Relaxed structures: Zn3Bi2

Hydrostatic pressure was applied to Zn3Bi2. The atoms and the lattice relaxed at each pressure.

Zn3Bi2 (Pn-3m), unstable to distortion according to a learned potential, relaxed in PBEsol (GPAW):
{"group": "Pn-3m", "origin": 2, "cell": {"a": 6.442}, "sites": [["Bi", "4b", 0, 0, 0], ["Zn", "6d", 0.25, 0.25, 0.75]]}

Zn3Bi2 (Pn-3m), unstable to distortion according to a learned potential, relaxed in PW91 (SIESTA):
{"group": "Pn-3m", "origin": 2, "cell": {"a": 6.544}, "sites": [["Bi", "4b", 0, 0, 0], ["Zn", "6d", 0.25, 0.25, 0.75]]}

Zn3Bi2 (Pn-3m), at 1.5 GPa, relaxed in PBEsol (GPAW):
{"group": "Pn-3m", "origin": 2, "cell": {"a": 6.374}, "sites": [["Bi", "4b", 0, 0, 0], ["Zn", "6d", 0.25, 0.25, 0.75]]}

Zn3Bi2 (Pn-3m), at 1.5 GPa, relaxed in PW91 (SIESTA):
{"group": "Pn-3m", "origin": 2, "cell": {"a": 6.47}, "sites": [["Bi", "4b", 0, 0, 0], ["Zn", "6d", 0.25, 0.25, 0.75]]}

Zn3Bi2 (Pn-3m), at 3 GPa, relaxed in PBEsol (GPAW):
{"group": "Pn-3m", "origin": 2, "cell": {"a": 6.317}, "sites": [["Bi", "4b", 0, 0, 0], ["Zn", "6d", 0.25, 0.25, 0.75]]}

Zn3Bi2 (Pn-3m), at 3 GPa, relaxed in PW91 (SIESTA):
{"group": "Pn-3m", "origin": 2, "cell": {"a": 6.41}, "sites": [["Bi", "4b", 0, 0, 0], ["Zn", "6d", 0.25, 0.25, 0.75]]}

Zn3Bi2 (Pn-3m), at 6 GPa, relaxed in PBEsol (GPAW):
{"group": "Pn-3m", "origin": 2, "cell": {"a": 6.219}, "sites": [["Bi", "4b", 0, 0, 0], ["Zn", "6d", 0.25, 0.25, 0.75]]}

Zn3Bi2 (Pn-3m), at 6 GPa, relaxed in PW91 (SIESTA):
{"group": "Pn-3m", "origin": 2, "cell": {"a": 6.308}, "sites": [["Bi", "4b", 0, 0, 0], ["Zn", "6d", 0.25, 0.25, 0.75]]}
